Relaxed structures: SnSi3O8

In SnSi3O8, one O atom in 32 (next to 3 Si) was replaced by N, F or As. All runs used one cell of 48 atoms, in which the atoms and the lattice relaxed.

N substituting for O (next to 3 Si) in SnSi3O8 (Cmmm), 1 in 32, spin-polarized, relaxed in PBEsol (VASP):
{"group": "Fmm2", "cell": {"a": 11.359, "b": 12.095, "c": 12.458}, "sites": [["N", "4a", 0, 0, 0.3488], ["O", "4a", 0, 0, 0.15], ["O", "4a", 0, 0, 0.6531], ["O", "4a", 0, 0, 0.8469], ["O", "8b", 0.25, 0.25, 0.0877], ["O", "8b", 0.25, 0.25, 0.4129], ["O", "8c", 0, 0.2495, 0.0976], ["O", "8c", 0, 0.2495, 0.4031], ["O", "8d", 0.2481, 0, 0.8365], ["O", "8d", 0.2499, 0, 0.162], ["O", "16e", 0.1109, 0.1479, 0.2501], ["O", "16e", 0.1113, 0.148, 0.7498], ["O", "16e", 0.1115, 0.1023, 0.9995], ["O", "16e", 0.1118, 0.1028, 0.5019], ["Si", "4a", 0, 0, 0.001], ["Si", "4a", 0, 0, 0.5011], ["Si", "8c", 0, 0.2495, 0.7491], ["Si", "8d", 0.1191, 0, 0.7502], ["Si", "8d", 0.1207, 0, 0.2484], ["Si", "16e", 0.1195, 0.2498, 0.0003], ["Sn", "8b", 0.25, 0.25, 0.2504], ["Sn", "8d", 0.2499, 0, 0.4988]]}

F substituting for O (next to 3 Si) in SnSi3O8 (Cmmm), 1 in 32, relaxed in PBEsol (VASP):
{"group": "Fmm2", "cell": {"a": 11.428, "b": 12.057, "c": 12.659}, "sites": [["F", "4a", 0, 0, 0.3379], ["O", "4a", 0, 0, 0.1489], ["O", "4a", 0, 0, 0.6602], ["O", "4a", 0, 0, 0.8489], ["O", "8b", 0.25, 0.25, 0.0875], ["O", "8b", 0.25, 0.25, 0.4139], ["O", "8c", 0, 0.2487, 0.4032], ["O", "8c", 0, 0.2492, 0.0974], ["O", "8d", 0.2476, 0, 0.6592], ["O", "8d", 0.249, 0, 0.3336], ["O", "16e", 0.1081, 0.1005, 0.5024], ["O", "16e", 0.1102, 0.1479, 0.7511], ["O", "16e", 0.1103, 0.1454, 0.25], ["O", "16e", 0.1111, 0.102, 0.9991], ["Si", "4a", 0, 0, 0.5258], ["Si", "4a", 0, 0, 0.9975], ["Si", "8c", 0, 0.2492, 0.2515], ["Si", "8d", 0.1205, 0, 0.7545], ["Si", "8d", 0.1251, 0, 0.2371], ["Si", "16e", 0.1191, 0.2497, 0.0008], ["Sn", "8b", 0.25, 0.25, 0.2506], ["Sn", "8d", 0.2489, 0, 0.495]]}

As substituting for O (next to 3 Si) in SnSi3O8 (Cmmm), 1 in 32, spin-polarized, relaxed in PBEsol (VASP):
{"group": "Fmm2", "cell": {"a": 11.403, "b": 12.151, "c": 12.95}, "sites": [["As", "4a", 0, 0, 0.3597], ["O", "4a", 0, 0, 0.1415], ["O", "4a", 0, 0, 0.6643], ["O", "4a", 0, 0, 0.8482], ["O", "8b", 0.25, 0.25, 0.0863], ["O", "8b", 0.25, 0.25, 0.4127], ["O", "8c", 0, 0.2434, 0.4131], ["O", "8c", 0, 0.248, 0.0963], ["O", "8d", 0.2418, 0, 0.8346], ["O", "8d", 0.2474, 0, 0.66], ["O", "16e", 0.1097, 0.1486, 0.7494], ["O", "16e", 0.1117, 0.1513, 0.2386], ["O", "16e", 0.1121, 0.1017, 0.9983], ["O", "16e", 0.1146, 0.1028, 0.5193], ["Si", "4a", 0, 0, 0.5319], ["Si", "4a", 0, 0, 0.9978], ["Si", "8c", 0, 0.2488, 0.7302], ["Si", "8d", 0.1188, 0, 0.7565], ["Si", "8d", 0.1272, 0, 0.2311], ["Si", "16e", 0.1202, 0.2497, 0.5009], ["Sn", "8b", 0.25, 0.25, 0.2509], ["Sn", "8d", 0.2487, 0, 0.4938]]}
